Crystal record: CuFeV4O12 (C2)

The starting structure is Materials Project mp-1101238.

Method
VASP relaxed the atoms and the lattice in PBE+U, with PBE PAW potentials (O, V_pv, Fe_pv, Cu), a 520 eV cutoff, Gaussian smearing of 0.05 eV, U = 3.25 eV on V d, U = 5.3 eV on Fe d and 4×4×4 k-points along the computed cell's own vectors. r2SCAN was run once at that geometry, with no U, from the same starting spins. The spins are collinear and spin–orbit coupling is left out, so no moment has an orbital part. An atom's moment is the part within a sphere round it, so the atoms' moments needn't add up to the cell's. In a test, such moments on V to Ni lay typically 0.2 to 0.4 μB from measured ordered moments.

Computing times, on virtual CPUs of a shared Intel Xeon server
Method | k-points | Work | Runs | Total CPU time
PBE+U (VASP) | 4×4×4 | 1 cell of 18 atoms, relaxed | 4 | 77 min
r2SCAN (VASP) | 4×4×4 | 1 cell of 18 atoms, fixed geometry | 1 | 5 h
A total includes any relaxation, mostly from another method's geometry, and further runs for band edges, spin states, other properties or references, whose cells and meshes can differ.

The PBE+U formation energy is against the pure elements, each relaxed by the same method but with no U on V or Fe. It includes the fitted corrections of Wang et al. (2021) that the Materials Project uses: −0.687 eV for each O, −1.700 eV for each V and −2.256 eV for each Fe. In a test on known compounds, such values lay typically 0.05 eV per atom from measured enthalpies, and over 0.18 in one case of ten. It doesn't show whether the crystal is stable against other compounds.

Results
Property | Method and value
Net spin moment of the 18-atom cell | PBE+U gives 5.00 μB, r2SCAN gives 5.00 μB
Formation energy | PBE+U gives −2.093 eV/atom
Volume | PBE+U gives 14.07 Å³ per atom

In PBE+U the state given has parallel spins, and a gap at the computed k-points. Its spins started with sizes of 3 μB on V, 5 μB on Fe and 1 μB on Cu. The crystal was relaxed from a start with parallel spins. No other order was tried, so the true one is left open. The relaxation kept the symmetry of the atoms and their starting spins. Any distortions of under 0.02 Å were then averaged out.

Structure
The crystal is monoclinic (C2). Its 18-atom cell in POSCAR format:
CuFeV4O12
1.0
5.0426 -4.5205 -0.0005
5.0426 4.5205 -0.0005
-2.0442 0 5.5558
O V Fe Cu
12 4 1 1
Direct
0.1843 0.0349 0.3649
0.9651 0.8157 0.6351
0.6128 0.0793 0.5087
0.9207 0.3872 0.4913
0.0392 0.1988 0.9169
0.8012 0.9608 0.0831
0.3575 0.3745 0.3021
0.6255 0.6425 0.6979
0.3696 0.3359 0.8008
0.6641 0.6304 0.1992
0.0936 0.6275 0.0255
0.3725 0.9064 0.9745
0.3838 0.2016 0.4975
0.7984 0.6162 0.5025
0.2105 0.3891 0.0095
0.6109 0.7895 0.9905
0.0837 0.9163 0
0.9067 0.0933 0.5

Spin moments in μB, in the same order of atoms:
PBE+U: 0.05 0.05 0.00 0.00 0.05 0.05 0.00 0.00 0.00 0.00 0.06 0.06 0.04 0.04 0.08 0.08 4.31 0.02
r2SCAN: 0.07 0.07 0.02 0.02 0.06 0.06 0.00 0.00 0.01 0.01 0.08 0.08 0.02 0.02 0.06 0.06 4.07 0.15